NaAg3H4 (Pmmm)

This crystal was derived from NaLi3H4 (Pmmm; itself made from LiH by substitution) by replacing Li by Ag.

Structure relaxed by r2SCAN in the program VASP. Relaxed separately: PBE (VASP).

Computing times, on virtual CPUs of a shared server
Method | k-points | One run
r2SCAN (VASP) | 11×8×6 | not given
r2SCAN (GPAW) | 11×8×6 | 2.3 min on 4 CPUs
PBE (VASP) | 11×8×6 | not given
One run is the wall time to compute the 8-atom cell from scratch, at fixed geometry with those k-points, plus any analysis of its bands, orbitals and charges, which differs between methods.

A machine-learned potential finds that this structure, once disturbed, distorts and gains at least 128 meV per atom. The density of states is a broadened average over interpolated bands, and can be 20% or more from the value at the Fermi level itself.

The crystal is orthorhombic (Pmmm). Its primitive cell in fractional coordinates:
a, b, c = 2.987, 4.841, 6.077 Å; α, β, γ = 90°, 90°, 90°
H 0 0.5 0
H 0.5 0 0.7288
H 0 0.5 0.5
H 0.5 0 0.2712
Ag 0.5 0.5 0.749
Ag 0 0 0.5
Ag 0.5 0.5 0.251
Na 0 0 0

Property | r2SCAN | PBE
Formation energy (eV/atom) | 0.207 | 0.234
Volume per atom (Å³) | 10.98 | 11.30
Density of states at E_F (states/eV per atom) | 0.05 | 0.07

It has no band gap in r2SCAN, and the states at the Fermi level are mainly Ag d and Ag s. Local-orbital LDA in the program SIESTA has no result, as it relaxes the crystal to another structure. The machine-learned potential PET-OMat-S has no result, as it relaxes the crystal to another structure.

At 0 K, PBE finds it unstable, with imaginary vibration at the zone centre (down to 762i cm⁻¹). In r2SCAN it is unstable against its elements.